Relaxed structures: Na2HgO2

Hydrostatic pressure was applied to Na2HgO2. The atoms and the lattice relaxed at each pressure.

Na2HgO2 (I4/mmm), relaxed in LDA (GPAW):
{"group": "I4/mmm", "cell": {"a": 3.317, "c": 13.127}, "sites": [["Hg", "2a", 0, 0, 0], ["Na", "4e", 0, 0, 0.3225], ["O", "4e", 0, 0, 0.1489]]}

Na2HgO2 (I4/mmm), relaxed in rev-vdW-DF2 (CP2K):
{"group": "I4/mmm", "cell": {"a": 3.405, "c": 13.428}, "sites": [["Hg", "2a", 0, 0, 0], ["Na", "4e", 0, 0, 0.325], ["O", "4e", 0, 0, 0.15]]}

Na2HgO2 (I4/mmm), at 2.5 GPa, relaxed in PBEsol (VASP):
{"group": "I4/mmm", "cell": {"a": 3.328, "c": 13.253}, "sites": [["Hg", "2a", 0, 0, 0], ["Na", "4e", 0, 0, 0.3236], ["O", "4e", 0, 0, 0.1497]]}

Na2HgO2 (I4/mmm), at 2.5 GPa, relaxed in rev-vdW-DF2 (CP2K):
{"group": "I4/mmm", "cell": {"a": 3.332, "c": 13.315}, "sites": [["Hg", "2a", 0, 0, 0], ["Na", "4e", 0, 0, 0.3243], ["O", "4e", 0, 0, 0.1507]]}

Na2HgO2 (I4/mmm), at 5 GPa, relaxed in PBEsol (VASP):
{"group": "I4/mmm", "cell": {"a": 3.273, "c": 13.166}, "sites": [["Hg", "2a", 0, 0, 0], ["Na", "4e", 0, 0, 0.3233], ["O", "4e", 0, 0, 0.1503]]}

Na2HgO2 (I4/mmm), at 7.5 GPa, relaxed in PBEsol (VASP) (doubtful):
{"group": "I4/mmm", "cell": {"a": 3.228, "c": 13.09}, "sites": [["Hg", "2a", 0, 0, 0], ["Na", "4e", 0, 0, 0.3231], ["O", "4e", 0, 0, 0.1508]]}

Na2HgO2 (I4/mmm), at 7.5 GPa, relaxed in LDA (GPAW):
{"group": "I4/mmm", "cell": {"a": 3.173, "c": 12.905}, "sites": [["Hg", "2a", 0, 0, 0], ["Na", "4e", 0, 0, 0.322], ["O", "4e", 0, 0, 0.1503]]}

Na2HgO2 (I4/mmm), at 7.5 GPa, relaxed in r2SCAN (VASP):
{"group": "I4/mmm", "cell": {"a": 3.22, "c": 13.101}, "sites": [["Hg", "2a", 0, 0, 0], ["Na", "4e", 0, 0, 0.3228], ["O", "4e", 0, 0, 0.1512]]}
